Computed properties of Hf2Cu2Si2AsP (P4mm)

This crystal was modelled from Zr2Cu2Si2AsP (P4mm) by replacing Zr by Hf.

We optimised the atoms and lattice with plane-wave r2SCAN in our DFT code, keeping the symmetry. For comparison we relaxed it with the hybrid HSE06 (our DFT code).

Computing times, on virtual CPUs of a shared AMD EPYC server
Method | k-points | One run
r2SCAN (our DFT code) | 10×10×4 | 82 s on 1 CPU
r2SCAN-L (VASP) | 10×10×4 | not given
LAK (VASP) | 10×10×4 | not given
HSE06 (our DFT code) | 8×8×3 | 56 s on 4 CPUs
HISS+SOC (our DFT code) | 8×8×3 | 2.3 min on 16 CPUs
One run is the wall time to compute the 8-atom cell from scratch, at fixed geometry with those k-points, plus any analysis of its bands, orbitals and charges, which differs between methods.

The formation energy's elemental references include orthorhombic P. The resistivity is only the part that phonons cause in a perfect, ordered crystal, by the Boltzmann equation with harmonic phonons and no thermal expansion. In tests, half of 74 compounds measured 1.1 to 2 times r2SCAN's value, or 1.2 to 2.1 times PBEsol's, in part from their defects. A quarter measured more, carbides often several times as much, and a few about a third less than was computed. Spin-orbit coupling is left out, and can matter with Hf: in tests with Ta, W, Re, Ir and Pt, leaving it out put the resistivity 4 to 36% low. The mean over directions is the inverse of the mean conductivity, and is near a polycrystal's value. HSE06 tends to make a metal's bands too wide and its moments too large, so a GGA is often nearer to measurement.

The crystal is tetragonal (P4mm). Its primitive cell in JSON:
{"lattice_angstrom": [[3.5863, 0.0, 0.0], [0.0, 3.5863, 0.0], [0.0, 0.0, 9.5691]], "species": ["Si", "Si", "P", "Cu", "Cu", "As", "Hf", "Hf"], "fractional": [[0.5, 0.0, 0.2249], [0.0, 0.5, 0.2249], [0.5, 0.5, 0.9034], [0.5, 0.0, 0.7373], [0.0, 0.5, 0.7373], [0.0, 0.0, 0.5521], [0.0, 0.0, 0.0021], [0.5, 0.5, 0.4467]]}

Property | Method and value
Formation energy (eV/atom) | r2SCAN gives −0.649, HSE06 gives −0.688
Volume per atom (Å³) | r2SCAN gives 15.38, HSE06 gives 15.46
Resistivity from phonons at 300 K (mean over directions), in μΩ cm | r2SCAN gives 15.7
Bulk modulus (GPa) | HSE06 gives 140

It has no band gap in r2SCAN. It has none in HSE06 or HISS+SOC either.

At 0 K, r2SCAN finds no imaginary vibration in a supercell of 256 atoms.